Relaxed structures: Ti3GaC

In Ti3GaC, a fraction x of the Ti atoms was replaced by Zr. Every composition used one cell of 10 atoms with 6 of these sites, and the atoms and the lattice relaxed.

Ti3GaC (Cmcm), relaxed in PBEsol:
{"group": "Cmcm", "cell": {"a": 3.111, "b": 10.573, "c": 8.36}, "sites": [["C", "4a", 0, 0, 0], ["Ga", "4c", 0, 0.2508, 0.25], ["Ti", "4c", 0, 0.0391, 0.75], ["Ti", "8f", 0, 0.372, 0.5402]]}

Ti3GaC (Cmcm), relaxed in r2SCAN+D3(BJ)-ATM:
{"group": "Cmcm", "cell": {"a": 3.124, "b": 10.622, "c": 8.376}, "sites": [["C", "4a", 0, 0, 0], ["Ga", "4c", 0, 0.2509, 0.25], ["Ti", "4c", 0, 0.04, 0.75], ["Ti", "8f", 0, 0.3718, 0.5407]]}

Ti3GaC (Cmcm), relaxed in HISS:
{"group": "Cmcm", "cell": {"a": 3.096, "b": 10.635, "c": 8.34}, "sites": [["C", "4a", 0, 0, 0], ["Ga", "4c", 0, 0.251, 0.25], ["Ti", "4c", 0, 0.0381, 0.75], ["Ti", "8f", 0, 0.3725, 0.5394]]}

Ti3GaC (Cmcm), relaxed in HSE06:
{"group": "Cmcm", "cell": {"a": 3.111, "b": 10.666, "c": 8.379}, "sites": [["C", "4a", 0, 0, 0], ["Ga", "4c", 0, 0.2508, 0.25], ["Ti", "4c", 0, 0.038, 0.75], ["Ti", "8f", 0, 0.3726, 0.5393]]}

ZrTi5Ga2C2 (Amm2), relaxed in PBEsol:
{"group": "Amm2", "cell": {"a": 8.592, "b": 3.143, "c": 10.609}, "sites": [["C", "4c", 0.2413, 0, 0.9979], ["Ga", "2a", 0, 0, 0.2496], ["Ga", "2b", 0.5, 0, 0.7604], ["Ti", "2a", 0, 0, 0.9587], ["Ti", "4c", 0.2029, 0, 0.6259], ["Ti", "4c", 0.2823, 0, 0.3701], ["Zr", "2b", 0.5, 0, 0.0435]]}

ZrTi5Ga2C2 (Amm2), relaxed in r2SCAN+D3(BJ)-ATM:
{"group": "Amm2", "cell": {"a": 8.609, "b": 3.162, "c": 10.66}, "sites": [["C", "4c", 0.2409, 0, 0.9979], ["Ga", "2a", 0, 0, 0.2497], ["Ga", "2b", 0.5, 0, 0.7601], ["Ti", "2a", 0, 0, 0.9579], ["Ti", "4c", 0.2028, 0, 0.6263], ["Ti", "4c", 0.2827, 0, 0.37], ["Zr", "2b", 0.5, 0, 0.044]]}

ZrTi5Ga2C2 (Amm2), relaxed in HISS:
{"group": "Amm2", "cell": {"a": 8.581, "b": 3.138, "c": 10.666}, "sites": [["C", "4c", 0.24, 0, 0.9977], ["Ga", "2a", 0, 0, 0.2492], ["Ga", "2b", 0.5, 0, 0.7595], ["Ti", "2a", 0, 0, 0.9603], ["Ti", "4c", 0.2049, 0, 0.6259], ["Ti", "4c", 0.2816, 0, 0.3709], ["Zr", "2b", 0.5, 0, 0.042]]}

ZrTi5Ga2C2 (Amm2), relaxed in HSE06:
{"group": "Amm2", "cell": {"a": 8.615, "b": 3.151, "c": 10.7}, "sites": [["C", "4c", 0.2405, 0, 0.9979], ["Ga", "2a", 0, 0, 0.2493], ["Ga", "2b", 0.5, 0, 0.7595], ["Ti", "2a", 0, 0, 0.9603], ["Ti", "4c", 0.2045, 0, 0.6256], ["Ti", "4c", 0.2816, 0, 0.371], ["Zr", "2b", 0.5, 0, 0.042]]}

Zr2TiGaC (Cmcm), relaxed in PBEsol:
{"group": "Cmcm", "cell": {"a": 3.282, "b": 11.679, "c": 8.458}, "sites": [["C", "4a", 0, 0, 0], ["Ga", "4c", 0, 0.2702, 0.25], ["Ti", "4c", 0, 0.0494, 0.75], ["Zr", "8f", 0, 0.374, 0.5544]]}

Zr2TiGaC (Cmcm), relaxed in r2SCAN+D3(BJ)-ATM:
{"group": "Cmcm", "cell": {"a": 3.328, "b": 11.612, "c": 8.546}, "sites": [["C", "4a", 0, 0, 0], ["Ga", "4c", 0, 0.2668, 0.25], ["Ti", "4c", 0, 0.0489, 0.75], ["Zr", "8f", 0, 0.3729, 0.5516]]}

Zr2TiGaC (Cmcm), relaxed in HISS:
{"group": "Cmcm", "cell": {"a": 3.321, "b": 11.597, "c": 8.547}, "sites": [["C", "4a", 0, 0, 0], ["Ga", "4c", 0, 0.265, 0.25], ["Ti", "4c", 0, 0.0458, 0.75], ["Zr", "8f", 0, 0.373, 0.5493]]}

Zr2TiGaC (Cmcm), relaxed in HSE06:
{"group": "Cmcm", "cell": {"a": 3.325, "b": 11.626, "c": 8.567}, "sites": [["C", "4a", 0, 0, 0], ["Ga", "4c", 0, 0.265, 0.25], ["Ti", "4c", 0, 0.046, 0.75], ["Zr", "8f", 0, 0.3733, 0.5494]]}

Zr5TiGa2C2 (Amm2), relaxed in PBEsol:
{"group": "Amm2", "cell": {"a": 8.724, "b": 3.343, "c": 11.5}, "sites": [["C", "4c", 0.2589, 0, 0.002], ["Ga", "2a", 0, 0, 0.255], ["Ga", "2b", 0.5, 0, 0.7344], ["Ti", "2b", 0.5, 0, 0.0495], ["Zr", "2a", 0, 0, 0.9514], ["Zr", "4c", 0.2067, 0, 0.629], ["Zr", "4c", 0.3059, 0, 0.3738]]}

Zr5TiGa2C2 (Amm2), relaxed in r2SCAN+D3(BJ)-ATM:
{"group": "Amm2", "cell": {"a": 8.78, "b": 3.373, "c": 11.539}, "sites": [["C", "4c", 0.2591, 0, 0.0021], ["Ga", "2a", 0, 0, 0.2535], ["Ga", "2b", 0.5, 0, 0.736], ["Ti", "2b", 0.5, 0, 0.0494], ["Zr", "2a", 0, 0, 0.9509], ["Zr", "4c", 0.2072, 0, 0.6294], ["Zr", "4c", 0.3051, 0, 0.3736]]}

Zr5TiGa2C2 (Amm2), relaxed in HISS:
{"group": "Amm2", "cell": {"a": 8.769, "b": 3.364, "c": 11.555}, "sites": [["C", "4c", 0.2601, 0, 0.0023], ["Ga", "2a", 0, 0, 0.2531], ["Ga", "2b", 0.5, 0, 0.7372], ["Ti", "2b", 0.5, 0, 0.0464], ["Zr", "2a", 0, 0, 0.9531], ["Zr", "4c", 0.2085, 0, 0.6289], ["Zr", "4c", 0.3033, 0, 0.374]]}

Zr5TiGa2C2 (Amm2), relaxed in HSE06:
{"group": "Amm2", "cell": {"a": 8.796, "b": 3.368, "c": 11.563}, "sites": [["C", "4c", 0.2595, 0, 0.0021], ["Ga", "2a", 0, 0, 0.253], ["Ga", "2b", 0.5, 0, 0.7374], ["Ti", "2b", 0.5, 0, 0.0464], ["Zr", "2a", 0, 0, 0.9532], ["Zr", "4c", 0.2087, 0, 0.6288], ["Zr", "4c", 0.3031, 0, 0.374]]}

Zr3GaC (Cmcm), relaxed in PBEsol:
{"group": "Cmcm", "cell": {"a": 3.381, "b": 11.415, "c": 8.968}, "sites": [["C", "4a", 0, 0, 0], ["Ga", "4c", 0, 0.2525, 0.25], ["Zr", "4c", 0, 0.0491, 0.75], ["Zr", "8f", 0, 0.3713, 0.5468]]}

Zr3GaC (Cmcm), relaxed in r2SCAN+D3(BJ)-ATM:
{"group": "Cmcm", "cell": {"a": 3.412, "b": 11.487, "c": 9.012}, "sites": [["C", "4a", 0, 0, 0], ["Ga", "4c", 0, 0.2517, 0.25], ["Zr", "4c", 0, 0.0496, 0.75], ["Zr", "8f", 0, 0.3713, 0.5467]]}

Zr3GaC (Cmcm), relaxed in HISS:
{"group": "Cmcm", "cell": {"a": 3.401, "b": 11.515, "c": 9.003}, "sites": [["C", "4a", 0, 0, 0], ["Ga", "4c", 0, 0.2513, 0.25], ["Zr", "4c", 0, 0.0476, 0.75], ["Zr", "8f", 0, 0.372, 0.5452]]}

Zr3GaC (Cmcm), relaxed in HSE06:
{"group": "Cmcm", "cell": {"a": 3.406, "b": 11.52, "c": 9.025}, "sites": [["C", "4a", 0, 0, 0], ["Ga", "4c", 0, 0.2511, 0.25], ["Zr", "4c", 0, 0.0474, 0.75], ["Zr", "8f", 0, 0.372, 0.5449]]}
